Crystal record: IrCuMg4 (P4/mmm)

IrCuMg4 was built from IrCuIn4 (P4/mmm) by replacing In by Mg.

Method
Our DFT code relaxed the cell in r2SCAN, with our DFT code's soft PAW datasets, plane waves to 500 eV, Gaussian smearing of 0.1 eV. A copy was also relaxed with the hybrid HSE06 (our DFT code).

Computing times, on virtual CPUs of a shared AMD EPYC server
Method | k-points | One run
r2SCAN (our DFT code) | 8×8×6 | 42 s on 1 CPU
r2SCAN+rVV10 (VASP) | 8×8×6 | not given
OFR2 (VASP) | 8×8×6 | not given
HSE06 (our DFT code) | 7×7×5 | 43 s on 4 CPUs
One run is the wall time to compute the 6-atom cell from scratch, at fixed geometry with those k-points, plus any analysis of its bands, orbitals and charges, which differs between methods.

The plasma energy is the unscreened one, from the bands' slopes on the Fermi surface, which was sampled on a fine grid of its own, and not on the k-mesh. It is not the plasmon's energy, which is shifted by transitions between bands. Among metals that have been measured, Drude fits to optical data mostly come within 10% of such values for simple and noble metals. They are up to about 40% lower for transition metals and their compounds, and lower still for strongly correlated ones. The mean over directions is a root mean square. Spin-orbit coupling can matter with Ir: in tests on metals with 5d elements, it lowered the plasma energy by 5% typically and 17% at most. The resistivity is only the part that phonons cause in a perfect, ordered crystal, by the Boltzmann equation with harmonic phonons and no thermal expansion. In tests, half of 74 compounds measured 1.1 to 2 times r2SCAN's value, or 1.2 to 2.1 times PBEsol's, in part from their defects. A quarter measured more, carbides often several times as much, and a few about a third less than was computed. Spin-orbit coupling is left out, and can matter with Ir: in tests with Ta, W, Re, Ir and Pt, leaving it out put the resistivity 4 to 36% low. The mean over directions is the inverse of the mean conductivity, and is near a polycrystal's value. HSE06 tends to make a metal's bands too wide and its moments too large, so a GGA is often nearer to measurement.

Properties
Method | Formation energy (eV/atom) | Volume per atom (Å³) | Resistivity from phonons at 300 K (mean over directions), in μΩ cm | Drude plasma energy (mean over directions), in eV
r2SCAN | −0.035 | 20.07 | 6.65 | 5.64
HSE06 | −0.059 | 20.46 | n/a | n/a

It has no band gap in r2SCAN. It has none in HSE06 either. BLYP in the program VASP disagrees on the formation energy, giving −0.338 eV/atom.

Stability
At 0 K, r2SCAN finds no imaginary vibration in a supercell of 108 atoms.

Structure
data_IrCuMg4
_symmetry_space_group_name_H-M 'P4/mmm'
_symmetry_Int_Tables_number 123
_cell_length_a 4.395
_cell_length_b 4.395
_cell_length_c 6.232
_cell_angle_alpha 90
_cell_angle_beta 90
_cell_angle_gamma 90
loop_
_atom_site_label
_atom_site_fract_x
_atom_site_fract_y
_atom_site_fract_z
Cu1 0.5 0.5 0.5
Mg1 0 0.5 0.2389
Ir1 0 0 0